Relaxed structures: Zr3Zn4In2

Films of Zr3Zn4In2 with (010) faces were cut to different thicknesses. Each has the bulk's composition, and bare surfaces. Indices refer to the conventional cell of the ordered crystal (C2/m). On the hexagonal axes of the simpler crystal in which Zn and In aren't told apart, (010) is of the type {11-20}. The in-plane lattice was held at the bulk's, and all atoms relaxed.

Zr3Zn4In2 (C2/m), relaxed in PBEsol:
{"group": "C2/m", "cell": {"a": 10.048, "b": 4.422, "c": 8.308, "beta": 117.45}, "sites": [["In", "4i", 0.1178, 0.5, 0.2806], ["Zn", "4i", 0.0493, 0, 0.391], ["Zn", "4i", 0.2325, 0.5, 0.0538], ["Zr", "2a", 0, 0, 0], ["Zr", "4i", 0.1629, 0.5, 0.6725]]}

The (010) surface of Zr3Zn4In2 (C2/m), 4.4 Å film, relaxed in r2SCAN:
18
Lattice="9.7519 -0.0027 0 -3.2034 7.7369 0 0 0 15.211" pbc="T T F"
In 7.734 1.393 6.001
In -1.185 6.341 6.001
Zn 1.973 1.495 6.36
Zn 4.576 6.239 6.36
Zn 4.892 1.515 6.485
Zn 1.657 6.219 6.485
Zr -0.038 3.727 6.81
Zr 6.587 4.008 6.81
Zr 3.274 3.867 7.372
Zr 0 0 7.839
Zr 3.312 0.14 8.401
Zr 3.236 7.594 8.401
Zn 8.135 2.349 8.726
Zn -1.586 5.385 8.726
Zn 1.302 2.372 8.851
Zn 5.247 5.362 8.851
In 5.293 2.471 9.21
In 1.256 5.263 9.21

The (010) surface of Zr3Zn4In2 (C2/m), 4.4 Å film, relaxed in PBEsol:
18
Lattice="9.6453 -0.0001 0 -3.1664 7.6804 0 0 0 15.211" pbc="T T F"
In 7.703 1.404 6.022
In -1.224 6.277 6.022
Zn 1.91 1.486 6.343
Zn 4.569 6.194 6.343
Zn 4.841 1.496 6.461
Zn 1.638 6.185 6.461
Zr -0.018 3.706 6.852
Zr 6.497 3.974 6.852
Zr 3.239 3.84 7.324
Zr 0 0 7.887
Zr 3.257 0.134 8.359
Zr 3.222 7.546 8.359
Zn 8.044 2.344 8.75
Zn -1.565 5.336 8.75
Zn 1.33 2.354 8.868
Zn 5.149 5.326 8.868
In 5.182 2.436 9.189
In 1.297 5.244 9.189

The (010) surface of Zr3Zn4In2 (C2/m), 6.6 Å film, relaxed in r2SCAN:
27
Lattice="9.7519 -0.0027 0 -3.2034 7.7369 0 0 0 17.422" pbc="T T F"
In 8.138 1.33 6.225
In -1.589 6.404 6.225
Zn 4.888 1.307 6.346
Zn 1.661 6.427 6.346
Zr 3.274 3.867 6.41
Zn 1.66 1.414 6.463
Zn 4.889 6.32 6.463
Zr 0.051 3.865 6.687
Zr 6.498 3.869 6.687
Zr 0 0 8.711
Zr 6.536 0.067 8.711
Zn 1.691 2.498 8.711
In 4.718 2.559 8.711
Zn 8.185 2.569 8.711
Zn -1.637 5.165 8.711
In 1.831 5.175 8.711
Zn 4.857 5.236 8.711
Zr 0.012 7.668 8.711
Zr 0.051 3.865 10.735
Zr 6.498 3.869 10.735
Zn 1.66 1.414 10.959
Zr 3.274 3.867 11.012
Zn 4.889 6.32 10.959
Zn 4.888 1.307 11.076
Zn 1.661 6.427 11.076
In 8.138 1.33 11.197
In -1.589 6.404 11.197

The (010) surface of Zr3Zn4In2 (C2/m), 6.6 Å film, relaxed in PBEsol:
27
Lattice="9.6453 -0.0001 0 -3.1664 7.6804 0 0 0 17.422" pbc="T T F"
In 8.067 1.316 6.218
In -1.588 6.364 6.218
Zn 4.785 1.288 6.349
Zn 1.694 6.392 6.349
Zn 1.655 1.398 6.478
Zr 3.239 3.84 6.475
Zn 4.823 6.282 6.478
Zr 0.034 3.842 6.718
Zr 6.445 3.838 6.718
Zr 0 0 8.711
Zr 6.476 0.07 8.711
Zn 1.663 2.486 8.711
In 4.691 2.518 8.711
Zn 8.104 2.536 8.711
Zn -1.625 5.144 8.711
In 1.787 5.162 8.711
Zn 4.816 5.194 8.711
Zr 0.003 7.61 8.711
Zr 0.034 3.842 10.704
Zr 6.445 3.838 10.704
Zn 1.655 1.398 10.944
Zr 3.239 3.84 10.947
Zn 4.823 6.282 10.944
Zn 4.785 1.288 11.073
Zn 1.694 6.392 11.073
In 8.067 1.316 11.204
In -1.588 6.364 11.204

The (010) surface of Zr3Zn4In2 (C2/m), 8.8 Å film, relaxed in r2SCAN:
36
Lattice="9.7519 -0.0027 0 -3.2034 7.7369 0 0 0 19.6331" pbc="T T F"
In 8.159 1.334 6.184
In -1.61 6.4 6.184
Zn 4.883 1.344 6.36
Zn 1.616 1.464 6.435
Zn 4.932 6.27 6.435
Zn 1.665 6.391 6.36
Zr 0.041 3.875 6.588
Zr 3.274 3.867 6.634
Zr 6.507 3.859 6.588
Zr 3.238 0.067 8.487
Zr 3.311 7.667 8.487
Zr 0 0 8.567
Zn 1.566 2.51 8.747
Zn 8.195 2.633 8.65
Zn -1.646 5.101 8.65
Zn 4.982 5.224 8.747
In 4.957 2.59 8.804
In 1.592 5.144 8.804
In 8.069 1.274 10.829
In -1.521 6.46 10.829
Zn 1.708 1.357 10.886
Zn 4.841 6.378 10.886
Zn 4.831 1.232 10.983
Zn 1.717 6.503 10.983
Zr 0.037 3.8 11.146
Zr 3.274 3.867 11.066
Zr 6.512 3.934 11.146
Zr 0 0 13
Zr 6.519 0.005 13.045
Zr 0.03 7.729 13.045
Zn 1.658 2.403 13.198
Zn 4.891 5.331 13.198
Zn 8.143 2.521 13.273
Zn -1.594 5.213 13.273
In 4.868 2.531 13.449
In 1.681 5.204 13.449

The (010) surface of Zr3Zn4In2 (C2/m), 8.8 Å film, relaxed in PBEsol:
36
Lattice="9.6453 -0.0001 0 -3.1664 7.6804 0 0 0 19.6331" pbc="T T F"
In 8.035 1.337 6.195
In -1.557 6.343 6.195
Zn 4.801 1.324 6.398
Zn 1.678 6.356 6.398
Zn 1.66 1.435 6.452
Zn 4.819 6.245 6.452
Zr 0.052 3.833 6.631
Zr 3.239 3.84 6.633
Zr 6.427 3.847 6.631
Zr 0 0 8.527
Zr 3.203 0.04 8.534
Zr 3.276 7.64 8.534
Zn 8.108 2.614 8.657
Zn -1.629 5.067 8.657
Zn 1.554 2.486 8.752
In 4.862 2.578 8.81
In 1.617 5.102 8.81
Zn 4.925 5.194 8.752
In 8.023 1.262 10.823
In -1.544 6.418 10.823
Zn 1.686 1.354 10.881
Zn 4.793 6.326 10.881
Zn 4.777 1.226 10.976
Zn 1.702 6.454 10.976
Zr 0.036 3.8 11.099
Zr 3.239 3.84 11.106
Zr 6.443 3.88 11.099
Zr 0 0 13
Zr 3.188 0.007 13.002
Zr 3.291 7.673 13.002
Zn 1.579 2.405 13.181
Zn 8.084 2.515 13.235
Zn -1.605 5.165 13.235
Zn 4.9 5.275 13.181
In 4.849 2.503 13.438
In 1.63 5.177 13.438
